Monoclinic Sc2Ti2Ni8Al3Ga from first principles

This crystal was built from ScZrNi4Al2 (P-6m2) by replacing Zr by Ti, then replacing 25% of the Al by Ga in an ordered pattern.

r2SCAN: meta-GGA DFT (our DFT code), gave the structure
HSE06: hybrid DFT (our DFT code), at the r2SCAN geometry
SevenNet-0: machine-learned potential, relaxed for itself

Computing times, on virtual CPUs of a shared AMD EPYC server
Method | k-points | One run
r2SCAN (our DFT code) | 8×8×8 | 3.6 min on 4 CPUs
r2SCAN (VASP) | 8×8×8 | not given
HSE06 (our DFT code) | 8×8×8 | 3.9 min on 16 CPUs
SevenNet-0 | n/a | under 1 s on 1 CPU
One run is the wall time to compute the 16-atom cell from scratch, at fixed geometry with those k-points, plus any analysis of its bands, orbitals and charges, which differs between methods.

The properties listed below are for a state with no moment on Ni. HSE06 tends to make a metal's bands too wide and its moments too large, so a GGA is often nearer to measurement. The density of states is a broadened average over interpolated bands, and can be 20% or more from the value at the Fermi level itself.

The crystal is monoclinic (Cm). Its primitive cell in extended XYZ format, in Å:
16
Lattice="-4.0218 0 0 0 6.9684 0.0001 2.0109 -3.4843 -7.8223" pbc="T T T"
Ga 0 -2.323 -5.807
Al -2.011 1.161 -5.771
Al 0 4.648 -2.023
Al -2.011 1.159 -2.061
Sc 0 0.009 -0.002
Sc 0 -0.009 -7.815
Ni -2.011 3.481 -5.127
Ni 0 0.002 -5.131
Ni -2.011 3.487 -2.683
Ni 0 -0.002 -2.69
Ni -2.011 -1.158 -6.431
Ni 0 2.319 -6.441
Ni -2.011 5.808 -1.381
Ni 0 2.322 -1.391
Ti -2.011 -1.177 -3.905
Ti 0 2.336 -3.919

At 0 K, SevenNet-0 finds no imaginary vibration in a supercell of 32 atoms.

Property | Method and value
Formation energy (eV/atom) | r2SCAN gives −0.569, SevenNet-0 gives −0.620
Volume per atom (Å³) | r2SCAN gives 13.70, SevenNet-0 gives 14.00
Bulk modulus (GPa) | SevenNet-0 gives 140
Density of states within 0.4 eV of E_F (states/eV per atom) | r2SCAN gives 0.68, HSE06 gives 0.54

It has no band gap in r2SCAN. It has none in HSE06 either.